Relaxed structures: Y6RuGa2

One point defect at a time was put into Y6RuGa2: Ru-on-Ga antisite; Y vacancy (12-fold site); Ru-on-Y antisite (12-fold site). The perfect cell has 27 atoms. Its lattice was held, and the atoms relaxed.

Y6RuGa2 (P31m), relaxed in r2SCAN:
{"group": "P31m", "cell": {"a": 7.823, "c": 4.358}, "sites": [["Ga", "2b", "1/3", "2/3", 0.4999], ["Ru", "1a", 0, 0, 0.0001], ["Y", "3c", 0, 0.4129, 0], ["Y", "3c", 0, 0.7513, 0.5]]}

Y6RuGa2 (P31m), relaxed in PBEsol:
{"group": "P31m", "cell": {"a": 7.717, "c": 4.303}, "sites": [["Ga", "2b", "1/3", "2/3", 0.5], ["Ru", "1a", 0, 0, 0.0001], ["Y", "3c", 0, 0.411, 0], ["Y", "3c", 0, 0.7512, 0.5]]}

A neutral Ru-on-Ga antisite in Y6RuGa2 (P31m), 27-atom cell, relaxed in r2SCAN:
{"group": "R3", "cell": {"a": 13.55, "c": 13.075}, "sites": [["Ga", "3a", 0, 0, 0.4991], ["Ga", "3a", 0, 0, 0.8296], ["Ga", "9b", 0.0019, 0.6671, 0.1638], ["Ru", "3a", 0, 0, 0.176], ["Ru", "9b", 0.0018, 0.342, 0.3331], ["Y", "9b", 0.0556, 0.876, 0.0106], ["Y", "9b", 0.0593, 0.868, 0.3263], ["Y", "9b", 0.0595, 0.8617, 0.6642], ["Y", "9b", 0.1633, 0.4085, 0.8401], ["Y", "9b", 0.1657, 0.4163, 0.1638], ["Y", "9b", 0.1693, 0.4152, 0.4963]]}

A neutral Ru-on-Ga antisite in Y6RuGa2 (P31m), 27-atom cell, relaxed in PBEsol:
{"group": "R3", "cell": {"a": 13.366, "c": 12.909}, "sites": [["Ga", "3a", 0, 0, 0.5002], ["Ga", "3a", 0, 0, 0.8291], ["Ga", "9b", 0.0019, 0.6672, 0.1641], ["Ru", "3a", 0, 0, 0.1754], ["Ru", "9b", 0.001, 0.343, 0.3332], ["Y", "9b", 0.0564, 0.8765, 0.0104], ["Y", "9b", 0.0598, 0.8692, 0.3261], ["Y", "9b", 0.0605, 0.8617, 0.6643], ["Y", "9b", 0.1636, 0.4089, 0.8406], ["Y", "9b", 0.1649, 0.4157, 0.1639], ["Y", "9b", 0.1692, 0.4151, 0.4958]]}

A neutral Y vacancy (12-fold site) in Y6RuGa2 (P31m), 27-atom cell, relaxed in r2SCAN:
26
Lattice="7.8232 0 4.3584 -3.9116 6.7751 4.3584 -3.9116 -6.7751 4.3584" pbc="T T T"
Y -1.05 -1.368 2.016
Y 1.71 0.226 2.016
Y -2.292 3.97 4.229
Y -2.147 -3.834 4.253
Y 1.535 -2.659 4.331
Y 4.394 -0.058 4.253
Y -2.988 0.042 4.395
Y 1.458 2.608 4.395
Ru 0.122 -0.211 4.552
Ga -3.914 2.373 6.432
Ga -0.098 4.577 6.432
Ga -0.004 -4.561 6.605
Ga 3.951 -2.277 6.605
Ga -3.794 -2.203 6.56
Y -0.984 1.704 6.641
Ga 3.805 2.184 6.56
Y -0.879 -1.752 6.781
Y 1.956 -0.115 6.781
Y -3.329 0.078 8.714
Y 1.597 2.922 8.714
Ru -0.116 0.202 8.76
Y 1.946 -3.37 9.068
Y -0.937 -1.726 10.77
Y 1.963 -0.051 10.77
Y -0.979 1.695 10.847
Ru 0.048 -0.084 12.855

A neutral Y vacancy (12-fold site) in Y6RuGa2 (P31m), 27-atom cell, relaxed in PBEsol:
26
Lattice="7.7169 0 4.303 -3.8585 6.683 4.303 -3.8585 -6.683 4.303" pbc="T T T"
Y -1.024 -1.381 1.999
Y 1.709 0.197 1.999
Y -2.118 -3.8 4.225
Y 4.35 -0.065 4.225
Y -2.276 3.942 4.154
Y 1.525 -2.642 4.294
Y -2.915 0.045 4.321
Y 1.418 2.547 4.321
Ru 0.129 -0.223 4.483
Ga -3.875 2.346 6.345
Ga -0.095 4.529 6.345
Y 2.894 -5.013 6.456
Ga -0.002 -4.495 6.546
Ga -3.73 -2.179 6.482
Ga 3.893 -2.246 6.546
Y -0.982 1.701 6.506
Ga 3.752 2.141 6.482
Y -0.861 -1.718 6.716
Y 1.918 -0.114 6.716
Y -3.26 0.115 8.589
Ru -0.154 0.267 8.638
Y 1.531 2.881 8.589
Y 1.919 -3.324 8.962
Y -0.932 -1.708 10.596
Y 1.945 -0.047 10.596
Ru 0.06 -0.104 12.685

A neutral Ru-on-Y antisite (12-fold site) in Y6RuGa2 (P31m), 27-atom cell, relaxed in r2SCAN:
27
Lattice="7.8232 0 4.3584 -3.9116 6.7751 4.3584 -3.9116 -6.7751 4.3584" pbc="T T T"
Y -0.944 -1.617 2.073
Y 1.872 0.009 2.073
Ru -0.964 1.67 2.309
Y -3.088 0.057 4.245
Ru -0.099 0.172 4.181
Y 1.495 2.703 4.245
Y -2.11 3.655 4.167
Y 1.581 -2.739 4.328
Y -2.421 -3.985 4.424
Y 4.661 0.105 4.424
Ga -0.041 -4.552 6.539
Ga 3.963 -2.24 6.539
Ga -3.902 2.225 6.519
Ga 0.024 4.492 6.519
Ga -3.91 -2.328 6.56
Y -0.927 -1.708 6.638
Y 1.943 -0.051 6.638
Y -0.96 1.662 6.631
Ga 3.971 2.223 6.56
Y -3.229 -0.031 8.728
Ru -0.034 0.059 8.738
Y 1.641 2.781 8.728
Ru 3.623 -6.275 8.858
Y 1.799 -3.115 8.928
Y -0.997 1.726 10.785
Y -0.96 -1.669 10.89
Y 1.926 -0.003 10.89

A neutral Ru-on-Y antisite (12-fold site) in Y6RuGa2 (P31m), 27-atom cell, relaxed in PBEsol:
27
Lattice="7.7169 0 4.303 -3.8585 6.683 4.303 -3.8585 -6.683 4.303" pbc="T T T"
Y -0.944 -1.566 2.021
Y 1.828 0.034 2.021
Ru -0.984 1.704 2.311
Y -2.096 3.631 4.126
Y -3.039 0.037 4.21
Ru -0.047 0.081 4.158
Y 1.488 2.65 4.21
Y -2.384 -3.921 4.346
Y 1.544 -2.674 4.253
Y 4.588 0.105 4.346
Ga -3.856 2.199 6.435
Ga 0.024 4.439 6.435
Ga -0.036 -4.489 6.452
Ga -3.849 -2.319 6.482
Ga 3.906 -2.213 6.452
Y -0.906 -1.69 6.543
Y 1.917 -0.061 6.543
Y -0.943 1.634 6.519
Ga 3.933 2.174 6.482
Y -3.153 -0.031 8.618
Ru -0.025 0.044 8.628
Y 1.603 2.715 8.618
Ru 3.553 -6.153 8.736
Y 1.771 -3.068 8.818
Y -0.988 1.711 10.638
Y -0.937 -1.644 10.783
Y 1.892 -0.011 10.783
